Mg5HgSTe5 (Pmm2)

This crystal was modelled from Cd5ZnSTe5 (Pmm2; itself made from CdTe by substitution) by replacing Zn by Hg, then replacing Cd by Mg.

Method
HSE06: hybrid DFT (VASP), gave the structure
r2SCAN: meta-GGA DFT (VASP), relaxed for itself
MACE-MPA-0: machine-learned potential, relaxed for itself

Computing times, on virtual CPUs of a shared Intel Xeon server
Method | k-points | One run
HSE06 (VASP) | 4×4×1 | not given
r2SCAN (VASP) | 7×7×2 | not given
MVS (VASP) | 7×7×2 | not given
r2SCAN+D3(BJ) (GPAW) | 7×7×2 | 9.1 min on 8 CPUs
TPSSh (VASP) | 4×4×1 | not given
MACE-MPA-0 | n/a | under 1 s on 1 CPU
One run is the wall time to compute the 12-atom cell from scratch, at fixed geometry with those k-points, plus any analysis of its bands, orbitals and charges, which differs between methods. Semilocal runs correct the energies, forces and stresses of HSE06 (VASP) for a coarse k-mesh, and a single run's time leaves them out.

Spin-orbit coupling is left out of the properties listed below, though the crystal holds Hg and Te. The formation energy's elemental references include the S8 molecule. The HSE06 k-mesh is coarse, which can put its gap about 0.05 eV off.

Properties
Method | Band gap (eV) | Formation energy (eV/atom) | Volume per atom (Å³) | Bulk modulus (GPa)
HSE06 | 2.13 | −0.965 | 31.77 | n/a
r2SCAN | 1.79 | −0.983 | 31.81 | n/a
MACE-MPA-0 | n/a | −0.838 | 32.93 | 37

In HSE06 the gap is direct; the valence edge is mainly Te p; the conduction edge is mainly Te s and Hg s. LDA in the program Quantum ESPRESSO disagrees on the band gap, giving 1.17 eV. MVS in the program VASP disagrees on the band gap, giving 2.72 eV. mBJ in the program VASP has no result, as it failed a test of convergence.

Stability
At 0 K, MACE-MPA-0 finds no imaginary vibration in a supercell of 48 atoms.

Structure
data_Mg5HgSTe5
_symmetry_space_group_name_H-M 'Pmm2'
_symmetry_Int_Tables_number 25
_cell_length_a 4.515
_cell_length_b 4.515
_cell_length_c 18.703
_cell_angle_alpha 90
_cell_angle_beta 90
_cell_angle_gamma 90
loop_
_atom_site_label
_atom_site_fract_x
_atom_site_fract_y
_atom_site_fract_z
S1 0 0.5 0.4162
Hg1 0.5 0.5 0.8286
Mg1 0 0 0.0065
Mg2 0.5 0.5 0.1819
Mg3 0 0 0.3554
Mg4 0.5 0.5 0.4769
Mg5 0 0 0.6506
Te1 0.5 0 0.2689
Te2 0.5 0 0.5635
Te3 0 0.5 0.7376
Te4 0.5 0 0.9196
Te5 0 0.5 0.0942